Computed properties of YVSe4 (P-6m2)

This crystal was derived from BiVSe4 (P-6m2; itself made from WSe2 by substitution) by replacing Bi by Y.

We optimised the atoms and lattice with plane-wave PBE+D3(BJ) in GPAW, keeping the symmetry. We then ran LDA (VASP) on the result.

Computing times, on virtual CPUs of a shared Intel Xeon (Granite Rapids) server
Method | k-points | One run
PBE+D3(BJ) (GPAW) | 11×11×3 | 2.3 min on 2 CPUs
LDA (VASP) | 11×11×3 | not given
One run is the wall time to compute the 6-atom cell from scratch, at fixed geometry with those k-points, plus any analysis of its bands, orbitals and charges, which differs between methods.

The density of states is a broadened average over interpolated bands, and can be 20% or more from the value at the Fermi level itself. In a related crystal, the density of states at E_F still moved on a denser k-mesh. The spins were started parallel, and another order may lie lower.

The crystal is hexagonal (P-6m2). Its primitive cell in extended XYZ format, in Å:
6
Lattice="3.5178 0 0 -1.7589 3.0465 0 0 0 12.7765" pbc="T T T"
V 1.759 1.016 6.388
Se 0 2.031 7.924
Se 1.759 1.016 1.933
Se 0 2.031 4.852
Se 1.759 1.016 10.844
Y 0 2.031 0

Method | Formation energy (eV/atom) | Spin moment per atom (μB) | Volume per atom (Å³) | Density of states at E_F (states/eV per atom)
PBE+D3(BJ) | −0.797 | 0.17 | 22.82 | 0.77
LDA | n/a | 0.15 | n/a | 0.91

It has no band gap in PBE+D3(BJ), and the states at the Fermi level are mainly Se p. r2SCAN+rVV10 in our DFT code has no result, as its electronic state failed the program's own checks.